Computed properties of SnCSi2Se8 (P3m1)

SnCSi2Se8 was modelled from SnGeSi2O8 (P3m1; itself made from SiO2 by substitution) by replacing Ge by C, then replacing O by Se.

Method
We optimised the atoms and lattice with plane-wave PBEsol, keeping the symmetry. For comparison we relaxed it with the machine-learned potential SevenNet-l3i5.

Computing times, on virtual CPUs of a shared Intel Xeon (Granite Rapids) server
Method | k-points | One run
PBEsol | 6×6×3 | 2.6 min on 2 CPUs
r2SCAN | 6×6×3 | 2.3 min on 1 CPU
SevenNet-l3i5 | n/a | under 1 s on 1 CPU
One run is the wall time to compute the 12-atom cell from scratch, at fixed geometry with those k-points, plus any analysis of its bands, orbitals and charges, which differs between methods.

A machine-learned potential finds that this structure, once disturbed, distorts and gains at least 362 meV per atom. The density of states is a broadened average over interpolated bands, and can be 20% or more from the value at the Fermi level itself. The orbitals' densities at the program's own Fermi level add up to more than the PBEsol density of states. Two such values in three are over 10% too low, and some by half. The formation energy's elemental references include diamond-cubic C.

Structure
data_SnCSi2Se8
_symmetry_space_group_name_H-M 'P3m1'
_symmetry_Int_Tables_number 156
_cell_length_a 7.051
_cell_length_b 7.051
_cell_length_c 13.573
_cell_angle_alpha 90
_cell_angle_beta 90
_cell_angle_gamma 120
loop_
_atom_site_label
_atom_site_fract_x
_atom_site_fract_y
_atom_site_fract_z
Se1 0.1503 0.3006 0.0552
Se2 0.1857 0.3715 0.4518
Se3 0.3333 0.6667 0.7258
Se4 0 0 0.2829
Si1 0 0 0.4463
Si2 0.3333 0.6667 0.5644
C1 0 0 0.0352
Sn1 0.3333 0.6667 0.9246

Properties
Property | Method and value
Formation energy (eV/atom) | PBEsol gives 0.393, SevenNet-l3i5 gives 0.245
Volume per atom (Å³) | PBEsol gives 48.70, SevenNet-l3i5 gives 52.32
Density of states within 0.4 eV of E_F (states/eV per atom) | PBEsol gives 0.59

It has no band gap in PBEsol, and the states at the Fermi level are mainly Se p.

Stability
At 0 K, SevenNet-l3i5 finds it unstable, with imaginary vibration at the zone centre (down to 73i cm⁻¹). In PBEsol it is unstable against its elements.